Relaxed structures: Ga4AlP3Sb2

One point defect at a time was put into Ga4AlP3Sb2: P vacancy (next to 1 Al and 3 Ga); P-on-Ga antisite (site 2 of 4); Ga interstitial. The perfect cell has 30 atoms. Its lattice was held, and the atoms relaxed.

Ga4AlP3Sb2 (Cm), relaxed in r2SCAN:
{"group": "Cm", "cell": {"a": 13.434, "b": 4.051, "c": 9.895, "beta": 119.57}, "sites": [["Al", "2a", 0.1145, 0.5, 0.4075], ["Ga", "2a", 0.2135, 0, 0.7995], ["Ga", "2a", 0.2809, 0.5, 0.17], ["Ga", "2a", 0.3901, 0, 0.597], ["Ga", "2a", 0.4998, 0.5, 0.0249], ["P", "2a", 0.0987, 0.5, 0.157], ["P", "2a", 0.2007, 0, 0.5502], ["P", "2a", 0.3004, 0.5, 0.9434], ["Sb", "2a", 0.0051, 0, 0.7629], ["Sb", "2a", 0.3963, 0, 0.3376]]}

Ga4AlP3Sb2 (Cm), relaxed in r2SCAN+D3(BJ)+SOC:
{"group": "Cm", "cell": {"a": 13.368, "b": 4.03, "c": 9.848, "beta": 119.58}, "sites": [["Al", "2a", 0.1146, 0.5, 0.4077], ["Ga", "2a", 0.2136, 0, 0.7995], ["Ga", "2a", 0.2807, 0.5, 0.1696], ["Ga", "2a", 0.3901, 0, 0.5969], ["Ga", "2a", 0.4999, 0.5, 0.0252], ["P", "2a", 0.0986, 0.5, 0.157], ["P", "2a", 0.2006, 0, 0.5502], ["P", "2a", 0.3004, 0.5, 0.9432], ["Sb", "2a", 0.0053, 0, 0.7632], ["Sb", "2a", 0.3964, 0, 0.3374]]}

A neutral P vacancy (next to 1 Al and 3 Ga) in Ga4AlP3Sb2 (Cm), 30-atom cell, relaxed in r2SCAN:
29
Lattice="-6.7172 -6.0758 -0.0008 -6.7172 6.0758 -0.0008 4.8842 0 -8.6058" pbc="T T T"
Ga -1.916 2.025 -8.434
Ga -2.003 -5.934 -8.074
Ga -2.003 -2.167 -8.074
P -1.31 0.027 -7.257
P -1.31 4.023 -7.257
Ga -5.661 -2.057 -7.208
Ga 1.057 0.032 -7.207
Ga -5.132 2.025 -7.078
Sb -4.888 -4.051 -5.717
Al -2.229 -4.051 -5.662
Sb -4.902 -0.097 -5.654
Sb -4.902 4.147 -5.654
Al -2.258 0.006 -5.087
Al -2.258 4.044 -5.087
P -1.858 -2.101 -3.999
P -8.575 0.076 -4
P -1.806 2.025 -3.855
Ga -6.192 -4.051 -3.421
Ga -6.305 -0.036 -3.411
Ga -6.305 4.087 -3.411
Sb -5.468 2.025 -2.079
Sb -5.566 -2.051 -1.874
Sb -12.283 0.026 -1.875
Ga -2.907 -2.008 -1.814
Ga -9.624 -0.017 -1.815
Ga -2.846 2.025 -1.711
P -9.078 2.025 -0.594
P -9.109 -2.022 -0.498
P -2.392 -0.003 -0.498

A neutral P vacancy (next to 1 Al and 3 Ga) in Ga4AlP3Sb2 (Cm), 30-atom cell, relaxed in PBEsol:
29
Lattice="-6.6942 -6.0603 -0.0002 -6.6942 6.0603 -0.0002 4.8682 0 -8.5781" pbc="T T T"
Ga -1.927 2.02 -8.408
Ga -1.994 -5.888 -8
Ga -1.994 -2.192 -8
Ga -5.644 -2.058 -7.203
P -1.309 0.026 -7.244
Ga 1.05 0.038 -7.203
P -1.309 4.014 -7.244
Ga -5.18 2.02 -7.056
Sb -4.848 -4.04 -5.703
Al -2.182 -4.04 -5.696
Sb -4.885 -0.108 -5.636
Sb -4.885 4.148 -5.636
Al -2.24 0.007 -5.07
Al -2.24 4.033 -5.07
P -1.861 -2.112 -3.999
P -8.555 0.091 -4
P -1.787 2.02 -3.839
Ga -6.15 -4.04 -3.405
Ga -6.292 -0.048 -3.399
Ga -6.292 4.088 -3.399
Sb -5.447 2.02 -2.072
Sb -5.552 -2.044 -1.834
Ga -2.896 -2.002 -1.815
Sb -12.247 0.024 -1.834
Ga -9.59 -0.018 -1.815
Ga -2.825 2.02 -1.702
P -9.066 2.02 -0.593
P -9.06 -2.016 -0.501
P -2.366 -0.004 -0.5

A neutral P vacancy (next to 1 Al and 3 Ga) in Ga4AlP3Sb2 (Cm), 30-atom cell, relaxed in r2SCAN+D3(BJ)+SOC:
29
Lattice="-6.6842 -6.0456 -0.0002 -6.6842 6.0456 -0.0002 4.861 0 -8.5647" pbc="T T T"
Ga -1.914 2.015 -8.393
Ga -1.986 -5.891 -8.018
Ga -1.986 -2.17 -8.018
Ga -5.633 -2.048 -7.177
P -1.305 0.027 -7.224
Ga 1.052 0.033 -7.177
P -1.305 4.003 -7.224
Ga -5.151 2.015 -7.049
Sb -4.851 -4.03 -5.691
Al -2.198 -4.03 -5.668
Sb -4.882 -0.096 -5.626
Sb -4.882 4.126 -5.626
Al -2.247 0.007 -5.061
Al -2.247 4.023 -5.061
P -1.853 -2.097 -3.987
P -8.538 0.082 -3.987
P -1.793 2.015 -3.835
Ga -6.152 -4.03 -3.405
Ga -6.278 -0.041 -3.392
Ga -6.278 4.071 -3.392
Sb -5.44 2.015 -2.067
Sb -5.537 -2.041 -1.852
Sb -12.221 0.026 -1.852
Ga -2.889 -1.998 -1.808
Ga -9.573 -0.017 -1.808
Ga -2.827 2.015 -1.7
P -9.043 2.015 -0.589
P -9.055 -2.011 -0.495
P -2.371 -0.004 -0.495

A neutral P-on-Ga antisite (site 2 of 4) in Ga4AlP3Sb2 (Cm), 30-atom cell, relaxed in r2SCAN:
30
Lattice="-6.7172 -6.0758 -0.0008 -6.7172 6.0758 -0.0008 4.8842 0 -8.6058" pbc="T T T"
Ga -1.995 -6.039 -8.359
Ga -1.995 -2.062 -8.359
Ga -1.808 2.025 -8.385
P -5.501 2.025 -7.325
P -1.53 -4.051 -7.177
Ga -5.602 -2.006 -7.158
P -1.259 -0.026 -7.25
Ga 1.115 -0.019 -7.157
P -1.259 4.077 -7.25
Sb -4.851 0.069 -5.753
Sb -4.851 3.981 -5.753
Sb -4.959 -4.051 -5.653
Al -2.403 -4.051 -5.055
Al -2.26 0.013 -5.093
Al -2.26 4.038 -5.093
P -1.842 -2.026 -3.862
P -8.559 0 -3.863
P -1.846 2.025 -3.858
Ga -6.23 0.018 -3.483
Ga -6.23 4.032 -3.483
Ga -6.274 -4.051 -3.435
Sb -5.444 2.025 -2.064
Sb -5.494 -2.031 -2.027
Sb -12.211 0.005 -2.028
Ga -2.861 -2.031 -1.708
Ga -9.579 0.005 -1.709
Ga -2.859 2.025 -1.726
P -9.132 -2.019 -0.5
P -2.415 -0.006 -0.499
P -8.914 2.025 -0.501

A neutral P-on-Ga antisite (site 2 of 4) in Ga4AlP3Sb2 (Cm), 30-atom cell, relaxed in PBEsol:
30
Lattice="-6.6942 -6.0603 -0.0002 -6.6942 6.0603 -0.0002 4.8682 0 -8.5781" pbc="T T T"
Ga -1.829 2.02 -8.36
Ga -1.973 -6.033 -8.328
Ga -1.973 -2.047 -8.328
P -5.591 2.02 -7.29
P -1.256 -0.018 -7.231
P -1.256 4.058 -7.231
P -1.455 -4.04 -7.14
Ga -5.583 -2 -7.14
Ga 1.111 -0.02 -7.14
Sb -4.862 0.077 -5.732
Sb -4.862 3.963 -5.732
Sb -4.918 -4.04 -5.649
Al -2.264 0.024 -5.083
Al -2.264 4.016 -5.083
Al -2.373 -4.04 -5.018
P -1.842 -2.006 -3.853
P -8.536 -0.014 -3.853
P -1.829 2.02 -3.846
Ga -6.213 0.012 -3.465
Ga -6.213 4.028 -3.465
Ga -6.232 -4.04 -3.426
Sb -5.462 -2.023 -2.013
Sb -12.156 0.003 -2.013
Sb -5.427 2.02 -2.05
Ga -2.834 -2.029 -1.701
Ga -9.529 0.008 -1.701
Ga -2.843 2.02 -1.721
P -9.088 -2.019 -0.495
P -2.394 -0.001 -0.495
P -8.901 2.02 -0.528

A neutral P-on-Ga antisite (site 2 of 4) in Ga4AlP3Sb2 (Cm), 30-atom cell, relaxed in r2SCAN+D3(BJ)+SOC:
30
Lattice="-6.6842 -6.0456 -0.0002 -6.6842 6.0456 -0.0002 4.861 0 -8.5647" pbc="T T T"
Ga -1.981 -6.009 -8.314
Ga -1.981 -2.052 -8.314
Ga -1.797 2.015 -8.346
P -5.495 2.015 -7.301
P -1.252 -0.025 -7.215
P -1.252 4.055 -7.215
P -1.513 -4.03 -7.133
Ga -5.574 -1.997 -7.124
Ga 1.11 -0.018 -7.124
Sb -4.834 0.073 -5.729
Sb -4.834 3.957 -5.729
Sb -4.933 -4.03 -5.624
Al -2.254 0.016 -5.07
Al -2.254 4.015 -5.07
Al -2.391 -4.03 -5.022
P -1.835 -2.011 -3.844
P -8.52 -0.004 -3.844
P -1.838 2.015 -3.839
Ga -6.199 0.016 -3.468
Ga -6.199 4.015 -3.468
Ga -6.241 -4.03 -3.415
Sb -5.415 2.015 -2.055
Sb -5.463 -2.02 -2.012
Sb -12.147 0.005 -2.012
Ga -2.842 -2.022 -1.699
Ga -9.526 0.007 -1.699
Ga -2.842 2.015 -1.717
P -9.084 -2.011 -0.497
P -2.399 -0.005 -0.496
P -8.865 2.015 -0.507

A neutral Ga interstitial in Ga4AlP3Sb2 (Cm), 30-atom cell, relaxed in r2SCAN:
31
Lattice="-6.7172 -6.0758 -0.0008 -6.7172 6.0758 -0.0008 4.8842 0 -8.6058" pbc="T T T"
Ga 4.751 0 -8.403
Ga -1.938 -1.981 -8.33
Ga -1.938 1.981 -8.33
P -1.298 -4.047 -7.293
P -1.298 4.047 -7.293
Ga -5.652 -2.019 -7.165
P -1.233 0 -7.217
Ga 1.138 0 -7.163
Ga -5.652 2.019 -7.165
Sb -4.857 -4.033 -5.754
Sb -4.857 4.033 -5.754
Sb -4.923 0 -5.729
Al -2.285 -4.048 -5.138
Al -2.291 0 -5.075
Al -2.285 4.048 -5.138
P -1.788 -2.078 -3.883
P -8.672 0 -3.908
P -1.788 2.078 -3.883
Ga -6.192 -4.049 -3.525
Ga -6.391 0 -3.49
Ga -6.192 4.049 -3.525
Ga -3.761 0 -2.894
Sb -12.231 0 -2.065
Sb -5.485 -2.063 -2.006
Sb -5.485 2.063 -2.006
Ga -9.628 0 -1.733
Ga -2.746 -2.193 -1.647
Ga -2.746 2.193 -1.647
P -2.41 0 -0.526
P -9.09 -1.911 -0.439
P -9.09 1.911 -0.439

A neutral Ga interstitial in Ga4AlP3Sb2 (Cm), 30-atom cell, relaxed in PBEsol:
31
Lattice="-6.6942 -6.0603 -0.0002 -6.6942 6.0603 -0.0002 4.8682 0 -8.5781" pbc="T T T"
Ga 4.73 0 -8.358
Ga -1.933 -1.985 -8.302
Ga -1.933 1.985 -8.302
P -1.298 -4.038 -7.264
P -1.298 4.038 -7.264
P -1.209 0 -7.227
Ga 1.15 0 -7.155
Ga -5.637 -2.014 -7.142
Ga -5.637 2.014 -7.142
Sb -4.838 -4.024 -5.738
Sb -4.897 0 -5.704
Sb -4.838 4.024 -5.738
Al -2.274 -4.028 -5.109
Al -2.254 0 -5.102
Al -2.274 4.028 -5.109
P -1.795 -2.052 -3.863
P -8.653 0 -3.892
P -1.795 2.052 -3.863
Ga -6.175 -4.048 -3.514
Ga -6.373 0 -3.465
Ga -6.175 4.048 -3.514
Ga -3.73 0 -2.914
Sb -5.468 -2.065 -1.999
Sb -12.19 0 -2.04
Sb -5.468 2.065 -1.999
Ga -9.595 0 -1.725
Ga -2.745 -2.188 -1.631
Ga -2.745 2.188 -1.631
P -2.395 0 -0.536
P -9.059 -1.902 -0.432
P -9.059 1.902 -0.432

A neutral Ga interstitial in Ga4AlP3Sb2 (Cm), 30-atom cell, relaxed in r2SCAN+D3(BJ)+SOC:
31
Lattice="-6.6842 -6.0456 -0.0002 -6.6842 6.0456 -0.0002 4.861 0 -8.5647" pbc="T T T"
Ga 4.723 0 -8.369
Ga -1.927 -1.969 -8.287
Ga -1.927 1.969 -8.287
P -1.295 -4.029 -7.259
P -1.295 4.029 -7.259
P -1.225 0 -7.174
Ga -5.626 -2.006 -7.136
Ga 1.134 0 -7.133
Ga -5.626 2.006 -7.136
Sb -4.831 -4.01 -5.731
Sb -4.898 0 -5.7
Sb -4.831 4.01 -5.731
Al -2.273 -4.027 -5.113
Al -2.273 4.027 -5.113
Al -2.283 0 -5.042
P -1.78 -2.069 -3.863
P -8.635 0 -3.89
P -1.78 2.069 -3.863
Ga -6.158 -4.026 -3.511
Ga -6.362 0 -3.472
Ga -6.158 4.026 -3.511
Ga -3.746 0 -2.869
Sb -12.171 0 -2.056
Sb -5.453 -2.054 -1.989
Sb -5.453 2.054 -1.989
Ga -9.582 0 -1.727
Ga -2.724 -2.189 -1.637
Ga -2.724 2.189 -1.637
P -2.403 0 -0.529
P -9.043 -1.895 -0.435
P -9.043 1.895 -0.435
